Ni2PtPd (Pmmm)

This crystal was modelled from Co2PtPd (Pmmm; itself made from CoPt by substitution) by replacing Co by Ni.

Method
Structure relaxed by PBE in the program VASP. Relaxed separately: the machine-learned potential SevenNet-0.

Computing times, on virtual CPUs of a shared server
Method | k-points | One run
PBE (VASP) | 13×9×7 | 2.9 min on 1 CPU
SevenNet-0 | n/a | under 1 s on 1 CPU
One run is the wall time to compute the 4-atom cell from scratch, at fixed geometry with those k-points, plus any analysis of its bands, orbitals and charges, which differs between methods.

The density of states is a broadened average over interpolated bands, and can be 20% or more from the value at the Fermi level itself. The Fermi velocity is from interpolated bands, which at times puts it 10 to 20% too low. Bulk Ni2PtPd was computed with parallel spins. At its relaxed geometry under PBE, the lower of two antiparallel starts ends about 55 meV per magnetic atom higher, and no other order was tried.

Structure
The crystal is orthorhombic (Pmmm). Its primitive cell in JSON:
{"lattice_angstrom": [[2.7116, 0.0, 0.0], [0.0, 3.6259, 0.0], [0.0, 0.0, 5.4207]], "species": ["Ni", "Ni", "Pd", "Pt"], "fractional": [[0.0, 0.0, 0.7457], [0.0, 0.0, 0.2543], [0.5, 0.5, 0.0], [0.5, 0.5, 0.5]]}

Properties
Formation energy (eV/atom): PBE gives −0.042, SevenNet-0 gives −0.044
Spin moment per atom (μB): PBE gives 0.54
Volume per atom (Å³): PBE gives 13.32, SevenNet-0 gives 13.34
Bulk modulus (GPa): SevenNet-0 gives 217
Density of states at E_F (states/eV per atom): PBE gives 1.52
Mean Fermi velocity (10⁵ m/s): PBE gives 2.4

It has no band gap in PBE, and the states at the Fermi level are mainly Ni d. With 17×12×9 k-points in place of 13×9×7, PBE gives a mean Fermi velocity of 2.6 × 10⁵ m/s.

Stability
At 0 K, SevenNet-0 finds no imaginary vibration in a supercell of 64 atoms.